Relaxed structures: AlBN2

Films of AlBN2 with (010) faces were cut to different thicknesses. Each has the bulk's composition, and bare surfaces. Indices refer to the conventional cell of the ordered crystal (Pmc21). The in-plane lattice was held at the bulk's, and all atoms relaxed.

The (010) surface of AlBN2 (Pmc21), 5.0 Å film, relaxed in r2SCAN:
8
Lattice="4.5558 0 0 0 2.8251 0 0 0 16.2398" pbc="T T F"
N 1.748 1.413 6.383
B 2.396 0 6.529
N 3.614 0 7.317
Al 0.26 1.413 7.463
Al 2.538 1.413 8.777
N 1.336 0 8.923
B 0.118 0 9.711
N 4.026 1.413 9.857

The (010) surface of AlBN2 (Pmc21), 5.0 Å film, relaxed in PBE:
8
Lattice="4.5803 0 0 0 2.8368 0 0 0 16.2398" pbc="T T F"
N 1.76 1.418 6.359
B 2.406 0 6.52
N 3.635 0 7.299
Al 0.26 1.418 7.439
Al 2.55 1.418 8.801
N 1.345 0 8.941
B 0.116 0 9.72
N 4.05 1.418 9.881

The (010) surface of AlBN2 (Pmc21), 10.1 Å film, relaxed in r2SCAN:
16
Lattice="4.5558 0 0 0 2.8251 0 0 0 21.2765" pbc="T T F"
N 1.878 1.413 6.572
Al 0.074 1.413 6.682
B 2.277 0 7.299
N 3.86 0 7.493
N 1.576 0 8.781
B 0.024 0 8.918
Al 2.235 1.413 9.732
N 4.113 1.413 9.691
Al 4.512 1.413 11.544
N 1.835 1.413 11.585
B 2.302 0 12.359
N 3.854 0 12.495
N 1.582 0 13.783
B 4.555 0 13.978
Al 2.352 1.413 14.594
N 4.156 1.413 14.704

The (010) surface of AlBN2 (Pmc21), 10.1 Å film, relaxed in PBE:
16
Lattice="4.5803 0 0 0 2.8368 0 0 0 21.2765" pbc="T T F"
N 1.896 1.418 6.546
Al 0.075 1.418 6.651
B 2.288 0 7.28
N 3.875 0 7.48
N 1.581 0 8.761
B 0.022 0 8.903
Al 2.246 1.418 9.726
N 4.139 1.418 9.68
N 1.849 1.418 11.596
Al 4.536 1.418 11.551
B 2.312 0 12.373
N 3.871 0 12.516
N 1.585 0 13.797
B 4.578 0 13.997
Al 2.366 1.418 14.625
N 4.186 1.418 14.73

The (010) surface of AlBN2 (Pmc21), 15.1 Å film, relaxed in r2SCAN:
24
Lattice="4.5558 0 0 0 2.8251 0 0 0 26.3132" pbc="T T F"
N 1.885 1.413 6.59
Al 0.081 1.413 6.698
B 2.283 0 7.317
N 3.867 0 7.511
N 1.583 0 8.798
B 0.032 0 8.932
N 4.118 1.413 9.707
Al 2.239 1.413 9.754
N 1.844 1.413 11.604
Al 4.522 1.413 11.553
B 2.292 0 12.404
N 3.864 0 12.52
N 1.586 0 13.793
B 0.014 0 13.909
N 4.122 1.413 14.709
Al 2.244 1.413 14.761
N 1.84 1.413 16.606
Al 4.517 1.413 16.559
B 2.31 0 17.381
N 3.861 0 17.515
N 1.589 0 18.803
B 0.005 0 18.996
Al 2.359 1.413 19.615
N 4.163 1.413 19.723

The (010) surface of AlBN2 (Pmc21), 15.1 Å film, relaxed in PBE:
24
Lattice="4.5803 0 0 0 2.8368 0 0 0 26.3132" pbc="T T F"
N 1.904 1.418 6.547
Al 0.083 1.418 6.65
B 2.295 0 7.281
N 3.883 0 7.48
N 1.588 0 8.761
B 0.03 0 8.901
Al 2.25 1.418 9.731
N 4.145 1.418 9.679
Al 4.545 1.418 11.542
N 1.859 1.418 11.598
B 2.303 0 12.399
N 3.88 0 12.522
N 1.59 0 13.791
B 0.013 0 13.914
N 4.149 1.418 14.715
Al 2.255 1.418 14.771
N 1.855 1.418 16.634
Al 4.54 1.418 16.583
B 2.32 0 17.412
N 3.878 0 17.552
N 1.593 0 18.833
B 0.005 0 19.032
Al 2.373 1.418 19.663
N 4.194 1.418 19.767

The (010) surface of AlBN2 (Pmc21), 20.1 Å film, relaxed in r2SCAN:
32
Lattice="4.5558 0 0 0 2.8251 0 0 0 31.3499" pbc="T T F"
N 1.888 1.413 6.607
Al 0.085 1.413 6.715
B 2.286 0 7.334
N 3.87 0 7.527
N 1.587 0 8.816
B 0.035 0 8.949
N 4.122 1.413 9.724
Al 2.243 1.413 9.771
N 1.848 1.413 11.621
Al 4.525 1.413 11.569
B 2.295 0 12.422
N 3.868 0 12.537
N 1.589 0 13.81
B 0.018 0 13.924
N 4.124 1.413 14.725
Al 2.245 1.413 14.782
N 1.846 1.413 16.624
Al 4.522 1.413 16.568
B 2.296 0 17.426
N 3.867 0 17.54
N 1.59 0 18.813
B 0.017 0 18.928
N 4.126 1.413 19.729
Al 2.247 1.413 19.781
N 1.844 1.413 21.626
Al 4.521 1.413 21.579
B 2.313 0 22.401
N 3.865 0 22.534
N 1.592 0 23.822
B 0.009 0 24.016
Al 2.362 1.413 24.635
N 4.166 1.413 24.743

The (010) surface of AlBN2 (Pmc21), 20.1 Å film, relaxed in PBE:
32
Lattice="4.5803 0 0 0 2.8368 0 0 0 31.3499" pbc="T T F"
N 1.907 1.418 6.547
Al 0.086 1.418 6.65
B 2.299 0 7.281
N 3.887 0 7.48
N 1.592 0 8.761
B 0.034 0 8.901
Al 2.254 1.418 9.731
N 4.149 1.418 9.679
Al 4.549 1.418 11.541
N 1.863 1.418 11.598
B 2.306 0 12.4
N 3.884 0 12.522
N 1.593 0 13.791
B 0.017 0 13.912
N 4.151 1.418 14.714
Al 2.256 1.418 14.776
N 1.861 1.418 16.635
Al 4.546 1.418 16.574
B 2.307 0 17.438
N 3.883 0 17.559
N 1.593 0 18.828
B 0.016 0 18.95
Al 2.259 1.418 19.809
N 4.153 1.418 19.752
Al 4.544 1.418 21.619
N 1.859 1.418 21.671
B 2.324 0 22.449
N 3.882 0 22.589
N 1.597 0 23.87
B 0.008 0 24.069
Al 2.376 1.418 24.7
N 4.197 1.418 24.803
